Relaxed structures: RhPdBi4

In RhPdBi4, a fraction x of the Pd atoms was replaced by Zn. Every composition used one cell of 12 atoms with 2 of these sites, and the atoms and the lattice relaxed.

RhPdBi4 (P4/mmm), relaxed in PBEsol (our DFT code):
{"group": "P4/mmm", "cell": {"a": 4.726, "c": 6.708}, "sites": [["Bi", "4i", 0, 0.5, 0.2445], ["Pd", "1d", 0.5, 0.5, 0.5], ["Rh", "1a", 0, 0, 0]]}

RhPdBi4 (P4/mmm), relaxed in r2SCAN-L (VASP):
{"group": "P4/mmm", "cell": {"a": 4.789, "c": 6.823}, "sites": [["Bi", "4i", 0, 0.5, 0.2434], ["Pd", "1d", 0.5, 0.5, 0.5], ["Rh", "1a", 0, 0, 0]]}

RhPdBi4 (P4/mmm), relaxed in r2SCAN+SOC (our DFT code):
{"group": "P4/mmm", "cell": {"a": 4.771, "c": 6.817}, "sites": [["Bi", "4i", 0, 0.5, 0.2429], ["Pd", "1d", 0.5, 0.5, 0.5], ["Rh", "1a", 0, 0, 0]]}

RhPdBi4 (P4/mmm), relaxed in HSE06 (our DFT code):
{"group": "P4/mmm", "cell": {"a": 4.737, "c": 6.757}, "sites": [["Bi", "4i", 0, 0.5, 0.2424], ["Pd", "1d", 0.5, 0.5, 0.5], ["Rh", "1a", 0, 0, 0]]}

RhPdBi4 (P4/mmm), relaxed in optB88-vdW (CP2K):
{"group": "P4/mmm", "cell": {"a": 4.88, "c": 6.929}, "sites": [["Bi", "4i", 0, 0.5, 0.2446], ["Pd", "1d", 0.5, 0.5, 0.5], ["Rh", "1a", 0, 0, 0]]}

Rh2ZnPdBi8 (I4/mmm), relaxed in r2SCAN-L (VASP):
{"group": "I4/mmm", "cell": {"a": 6.816, "c": 13.696}, "sites": [["Bi", "16m", 0.2464, 0.2464, 0.1302], ["Pd", "2a", 0, 0, 0], ["Rh", "4d", 0, 0.5, 0.25], ["Zn", "2b", 0, 0, 0.5]]}

Rh2ZnPdBi8 (I4/mmm), relaxed in r2SCAN+SOC (our DFT code):
{"group": "I4/mmm", "cell": {"a": 6.788, "c": 13.679}, "sites": [["Bi", "16m", 0.2462, 0.2462, 0.1306], ["Pd", "2a", 0, 0, 0], ["Rh", "4d", 0, 0.5, 0.25], ["Zn", "2b", 0, 0, 0.5]]}

Rh2ZnPdBi8 (I4/mmm), relaxed in HSE06 (our DFT code):
{"group": "I4/mmm", "cell": {"a": 6.747, "c": 13.609}, "sites": [["Bi", "16m", 0.246, 0.246, 0.131], ["Pd", "2a", 0, 0, 0], ["Rh", "4d", 0, 0.5, 0.25], ["Zn", "2b", 0, 0, 0.5]]}

Rh2ZnPdBi8 (I4/mmm), relaxed in optB88-vdW (CP2K):
{"group": "I4/mmm", "cell": {"a": 6.945, "c": 13.945}, "sites": [["Bi", "16m", 0.2462, 0.2462, 0.1296], ["Pd", "2a", 0, 0, 0], ["Rh", "4d", 0, 0.5, 0.25], ["Zn", "2b", 0, 0, 0.5]]}

RhZnBi4 (P4/mmm), relaxed in r2SCAN (our DFT code):
{"group": "P4/mmm", "cell": {"a": 4.791, "c": 6.962}, "sites": [["Bi", "4i", 0, 0.5, 0.2366], ["Rh", "1a", 0, 0, 0], ["Zn", "1d", 0.5, 0.5, 0.5]]}

RhZnBi4 (P4/mmm), relaxed in PBEsol (our DFT code):
{"group": "P4/mmm", "cell": {"a": 4.754, "c": 6.895}, "sites": [["Bi", "4i", 0, 0.5, 0.2374], ["Rh", "1a", 0, 0, 0], ["Zn", "1d", 0.5, 0.5, 0.5]]}

RhZnBi4 (P4/mmm), relaxed in r2SCAN+SOC (our DFT code):
{"group": "P4/mmm", "cell": {"a": 4.798, "c": 6.997}, "sites": [["Bi", "4i", 0, 0.5, 0.2358], ["Rh", "1a", 0, 0, 0], ["Zn", "1d", 0.5, 0.5, 0.5]]}

RhZnBi4 (P4/mmm), relaxed in HSE06 (our DFT code):
{"group": "P4/mmm", "cell": {"a": 4.773, "c": 6.96}, "sites": [["Bi", "4i", 0, 0.5, 0.2351], ["Rh", "1a", 0, 0, 0], ["Zn", "1d", 0.5, 0.5, 0.5]]}

RhZnBi4 (P4/mmm), relaxed in optB88-vdW (CP2K):
{"group": "P4/mmm", "cell": {"a": 4.913, "c": 7.12}, "sites": [["Bi", "4i", 0, 0.5, 0.2376], ["Rh", "1a", 0, 0, 0], ["Zn", "1d", 0.5, 0.5, 0.5]]}
